Computed properties of TiSiSe (P4/nmm)

TiSiSe was built from HfSiSe (P4/nmm) by replacing Hf by Ti.

VASP relaxed the cell in PBEsol, with PBE PAW potentials (Si, Ti_sv, Se), a 450 eV cutoff, Gaussian smearing of 0.02 eV. A copy was also relaxed with the machine-learned potential PET-OMAD-S.

Computing times, on virtual CPUs of a shared Intel Xeon server
Method | k-points | One run
PBEsol (VASP) | 8×8×3 | 24 s on 1 CPU
r2SCAN (VASP) | 8×8×3 | 77 s on 1 CPU
PET-OMAD-S | n/a | under 1 s on 1 CPU
One run is the wall time to compute the 6-atom cell from scratch, at fixed geometry with those k-points, plus any analysis of its bands, orbitals and charges, which differs between methods.

The thermal expansion is from quasi-harmonic theory to first order, for the perfect crystal. Against 85 measured crystals, PBEsol's mean coefficient was typically 8% off in insulators and 12% in metals, mostly too low, and one time in ten a quarter off or more. The phonons were computed in supercells, with k-meshes of their own. The learned potential's expansion is only a rough guide: typically 10% off PBEsol's, and at times a third or more. Against 17 measured crystals, PBEsol was typically 15% off along one axis, and one time in ten a third off or more. The c axis is each cell's own axis of highest symmetry.

Formation energy (eV/atom): PBEsol gives −0.961, PET-OMAD-S gives −0.969
Volume per atom (Å³): PBEsol gives 15.73, PET-OMAD-S gives 15.72
Mean linear thermal expansion coefficient at 300 K (10⁻⁶/K): PBEsol gives 9.82, PET-OMAD-S gives 10.23
Thermal expansion coefficient across the c axis at 300 K (10⁻⁶/K): PBEsol gives 6.91, PET-OMAD-S gives 11.75

It has no band gap in PBEsol. r2SCAN in the program VASP disagrees on the volume per atom, giving 17.04 Å³.

At 0 K, PBEsol finds no imaginary vibration at the zone centre.

The crystal is tetragonal (P4/nmm). Its primitive cell in JSON:
{"lattice_angstrom": [[3.4685, 0.0, 0.0], [0.0, 3.4685, 0.0], [0.0, 0.0, 7.8424]], "species": ["Si", "Si", "Se", "Se", "Ti", "Ti"], "fractional": [[0.0, 0.0, 0.0], [0.5, 0.5, 0.0], [0.5, 0.0, 0.6219], [0.0, 0.5, 0.3781], [0.0, 0.5, 0.7432], [0.5, 0.0, 0.2568]]}